Crystal record: C9H14F6N2O4 (P21)

This crystal was derived from C9H14Cl6N2O4 (P21) by replacing Cl by F.

Method
The geometry is from rVV10 (our DFT code, 420 eV cutoff) under symmetry constraints. Single-point runs followed with the hybrid HSE06+D3(BJ) (VASP).

Computing times, on virtual CPUs of a shared Intel Xeon server
Method | k-points | One run
rVV10 (our DFT code) | 4×1×3 | 2.6 min on 2 CPUs
r2SCAN+D3(BJ) (VASP) | 4×1×3 | not given
Hartree-Fock (VASP) | 2×1×2 | not given
HSE06+D3(BJ) (VASP) | 3×1×3 | not given
One run is the wall time to compute the 70-atom cell from scratch, at fixed geometry with those k-points, plus any analysis of its bands, orbitals and charges, which differs between methods. Semilocal runs correct the energies, forces and stresses of HSE06+D3(BJ) (VASP) for a coarse k-mesh, and a single run's time leaves them out.

An atom moved by 2.2 Å as the cell relaxed, so its bonds may not be those that it was built with. The cell's proportions changed by 28% as it relaxed. The formation energy's elemental references include diamond-cubic C. The HSE06+D3(BJ) k-mesh is coarse, which can put its gap about 0.05 eV off.

Structure
The crystal is monoclinic (P21). Its primitive cell in extended XYZ format, in Å:
70
Lattice="6.3334 0 0.0848 0 15.1385 0 -0.5357 0 6.7534" pbc="T T T"
H 2.36 12.945 0.492
H 3.437 5.376 6.346
H 0.692 12.755 0.171
H 5.106 5.185 6.667
H 0.533 10.995 5.365
H 5.265 3.425 1.473
H 1.834 10.61 0.179
H 3.964 3.041 6.659
H 3.738 12.029 3.792
H 2.06 4.46 3.046
H 2.07 11.819 3.474
H 3.728 4.25 3.364
H 2.552 14.155 3.756
H 3.245 6.586 3.082
H 3.374 13.798 5.303
H 2.423 6.229 1.535
H 3.494 11.468 6.066
H 2.304 3.898 0.772
H 1.076 14.645 5.784
H 4.721 7.076 1.054
H 0.362 13.42 4.698
H 5.435 5.851 2.14
H 2.85 9.001 5.706
H 2.948 1.432 1.132
H 4.035 9.627 4.552
H 1.763 2.058 2.286
H 2.329 9.432 4.064
H 3.469 1.863 2.774
C 4.707 13.742 1.283
C 1.091 6.173 5.555
C 1.351 11.253 6.049
C 4.447 3.684 0.789
C 2.536 13.525 4.651
C 3.262 5.956 2.187
C 6.052 11.15 2.686
C -0.254 3.581 4.152
C 5.581 14.729 2.13
C 0.216 7.159 4.708
C 2.712 11.132 5.373
C 3.086 3.563 1.465
C 5.157 10.176 1.844
C 0.64 2.607 4.994
C 1.2 13.64 5.371
C 4.598 6.071 1.468
C 2.997 9.716 4.887
C 2.8 2.147 1.951
N 1.119 12.664 6.51
N 4.679 5.095 0.328
N 2.774 12.106 4.21
N 3.023 4.537 2.628
O 0.948 11.098 2.345
O 4.85 3.529 4.493
O 3.473 13.793 1.52
O 2.325 6.224 5.318
O 5.45 11.832 3.56
O 0.347 4.263 3.278
O 5.324 13.048 0.43
O 0.474 5.478 6.408
F 3.864 10.608 1.723
F 1.933 3.039 5.115
F 5.628 9.951 0.588
F 0.169 2.382 6.25
F 5.077 14.939 3.375
F 0.72 7.369 3.463
F 0.541 14.305 2.188
F 5.257 6.736 4.651
F 5.097 8.953 2.47
F 0.7 1.383 4.368
F 5.643 0.813 1.501
F 0.154 8.382 5.337

Stability
At 0 K, the machine-learned potential SevenNet-0+D3(BJ) finds no imaginary vibration at the zone centre.

Properties
Method | Band gap (eV) | Formation energy (eV/atom) | Volume per atom (Å³)
rVV10 | 4.80 | −0.781 | 9.26
HSE06+D3(BJ) | 6.71 | n/a | n/a

In rVV10 the gap is nearly direct; the valence edge is mainly O p; the conduction edge is mainly C p and O p. Hartree-Fock typically makes a semiconductor's gap 5.9 eV too wide. Hartree-Fock in the program VASP disagrees on the band gap, giving 15.35 eV.